Computed properties of TiVCo4Sn2 (P4/nmm)

TiVCo4Sn2 was derived from TiCo2Sn (Fm-3m) by making a 2 + 2 superlattice of Ti and V (001) planes.

We optimised the atoms and lattice with plane-wave PBEsol in VASP, keeping the symmetry. We then ran all-electron LDA (VWN) (FLEUR) on the result. For comparison we relaxed it with the machine-learned potential PET-OMat-S.

Computing times, on virtual CPUs of a shared server
Method | k-points | One run
PBEsol (VASP) | 8×8×3 | not given
LDA (VWN) (FLEUR) | 8×8×3 | 14 min on 8 CPUs
PET-OMat-S | n/a | under 1 s on 1 CPU
One run is the wall time to compute the 16-atom cell from scratch, at fixed geometry with those k-points, plus any analysis of its bands, orbitals and charges, which differs between methods.

The density of states is a broadened average over interpolated bands, and can be 20% or more from the value at the Fermi level itself. The orbitals' densities at the program's own Fermi level add up to more than the PBEsol density of states. Two such values in three are over 10% too low, and some by half. The spins were started parallel, and another order may lie lower.

The crystal is tetragonal (P4/nmm). Its primitive cell in fractional coordinates:
a, b, c = 4.222, 4.222, 11.936 Å; α, β, γ = 90°, 90°, 90°
V 0.5 0.5 0.0017
V 0 0 0.2483
Ti 0.5 0.5 0.4995
Ti 0 0 0.7505
Co 0.5 0 0.125
Co 0.5 0 0.625
Co 0 0.5 0.3721
Co 0 0.5 0.8779
Co 0 0.5 0.125
Co 0 0.5 0.625
Co 0.5 0 0.3721
Co 0.5 0 0.8779
Sn 0 0 0.0018
Sn 0 0 0.4978
Sn 0.5 0.5 0.2482
Sn 0.5 0.5 0.7522

Property | Method and value
Formation energy (eV/atom) | PBEsol gives −0.274, PET-OMat-S gives −0.236
Spin moment per atom (μB) | PBEsol gives 0.61, LDA (VWN) gives 0.54
Volume per atom (Å³) | PBEsol gives 13.29, PET-OMat-S gives 13.85
Bulk modulus (GPa) | PET-OMat-S gives 164
Density of states within 0.4 eV of E_F (states/eV per atom) | PBEsol gives 0.72, LDA (VWN) gives 0.89

It has no band gap in PBEsol, and the states at the Fermi level are mainly Co d and V d. In Quantum ESPRESSO, PBEsol gives a formation energy of −0.232 eV/atom.

At 0 K, PET-OMat-S finds no imaginary vibration in a supercell of 64 atoms.